Computed properties of ZrSiGe2 (P3m1)

This crystal was modelled from SnSiGe2 (P3m1; itself made from SiGe by substitution) by replacing Sn by Zr.

The geometry is from PBE (GPAW, 550 eV cutoff) under symmetry constraints. Single-point runs followed with r2SCAN (VASP). Values from the machine-learned potential PET-OMat-S follow a separate relaxation.

Computing times, on virtual CPUs of a shared server
Method | k-points | One run
PBE (GPAW) | 11×11×6 | 95 s on 2 CPUs
r2SCAN (VASP) | 11×11×6 | not given
PET-OMat-S | n/a | under 1 s on 1 CPU
One run is the wall time to compute the 4-atom cell from scratch, at fixed geometry with those k-points, plus any analysis of its bands, orbitals and charges, which differs between methods.

A machine-learned potential finds that this structure, once disturbed, distorts and gains at least 381 meV per atom. The density of states is a broadened average over interpolated bands, and can be 20% or more from the value at the Fermi level itself. The Fermi velocity is from interpolated bands, which at times puts it 10 to 20% too low.

The crystal is trigonal (P3m1). Its primitive cell in POSCAR format:
ZrSiGe2
1.0
4.0353 0 0
-2.0176 3.4947 0
0 0 7.2173
Si Ge Zr
1 2 1
Direct
0 0 0.871
0 0 0.5337
0.6667 0.3333 0.9814
0.6667 0.3333 0.3639

Property | PBE | PET-OMat-S | r2SCAN
Formation energy (eV/atom) | 0.276 | 0.252 | n/a
Volume per atom (Å³) | 25.44 | 25.11 | n/a
Density of states at E_F (states/eV per atom) | 0.26 | n/a | 0.12
Mean Fermi velocity (10⁵ m/s) | 2.0 | n/a | n/a

It has no band gap in PBE, and the states at the Fermi level are mainly Zr d and Ge p.

At 0 K, PET-OMat-S finds a vibration that is very soft or unstable. In PBE it is unstable against its elements.